Relaxed structures: Co3NiGeSi3

One point defect at a time was put into Co3NiGeSi3: Si vacancy; Ni vacancy; Ge vacancy. The perfect cell has 32 atoms. Its lattice was held, and the atoms relaxed.

A neutral Si vacancy in Co3NiGeSi3 (R3), 32-atom cell, relaxed in PBEsol:
31
Lattice="6.2711 -3.6206 2.5852 6.2711 3.6206 -2.5852 0 7.2413 2.5852" pbc="T T T"
Ni 6.257 3.64 -1.457
Co 7.891 1.671 -0.431
Co 3.782 3.278 -0.415
Co 7.152 5.928 -0.358
Si 2.141 -0.58 0.428
Si 8.417 -0.553 0.424
Si 11.974 2.177 0.435
Si 1.554 3.85 0.413
Si 7.732 3.779 0.42
Si 5.325 4.753 0.427
Si 8.808 7.572 0.436
Si 4.702 9.275 0.501
Ni 3.151 5.401 1.14
Ni 9.379 5.399 1.124
Ni 6.279 -0.025 1.179
Ge 3.267 1.826 1.309
Ge 9.407 1.826 1.345
Ge 6.235 7.326 1.414
Co 3.946 7.679 2.144
Co 7.836 -1.921 2.208
Co 3.855 -0.38 2.176
Co 7.22 2.327 2.23
Co 10.966 3.55 2.163
Co 4.649 3.552 2.239
Co 0.697 5.051 2.192
Co 6.963 5.057 2.201
Co 10.313 7.715 2.211
Si 5.313 1.28 2.927
Si 8.812 3.952 2.976
Si 4.696 5.672 3.006
Ge 6.272 3.62 3.937

A neutral Ni vacancy in Co3NiGeSi3 (R3), 32-atom cell, relaxed in PBEsol:
{"group": "R3", "cell": {"a": 12.542, "c": 7.756}, "sites": [["Co", "9b", 0.0091, 0.6314, 0.3847], ["Co", "9b", 0.0106, 0.1311, 0.3828], ["Co", "9b", 0.037, 0.2108, 0.7189], ["Co", "9b", 0.1777, 0.4649, 0.7156], ["Ge", "3a", 0, 0, 0.143], ["Ge", "9b", 0.1663, 0.8328, 0.4911], ["Ni", "9b", 0, 0.4994, 0.8518], ["Si", "9b", 0.0496, 0.8576, 0.9467], ["Si", "9b", 0.0541, 0.3539, 0.9464], ["Si", "9b", 0.1331, 0.1113, 0.6162], ["Si", "9b", 0.1459, 0.6997, 0.9481]]}

A neutral Ge vacancy in Co3NiGeSi3 (R3), 32-atom cell, relaxed in PBEsol:
{"group": "R3", "cell": {"a": 12.542, "c": 7.756}, "sites": [["Co", "9b", 0.0089, 0.6343, 0.3832], ["Co", "9b", 0.012, 0.1337, 0.3867], ["Co", "9b", 0.0351, 0.2095, 0.7202], ["Co", "9b", 0.1736, 0.4625, 0.7143], ["Ge", "9b", 0.0012, 0.5013, 0.1597], ["Ni", "3a", 0, 0, 0.8562], ["Ni", "9b", 0.1662, 0.3341, 0.1846], ["Si", "9b", 0.0496, 0.8576, 0.9531], ["Si", "9b", 0.0542, 0.3554, 0.9455], ["Si", "9b", 0.1341, 0.1133, 0.6109], ["Si", "9b", 0.1543, 0.696, 0.9371]]}
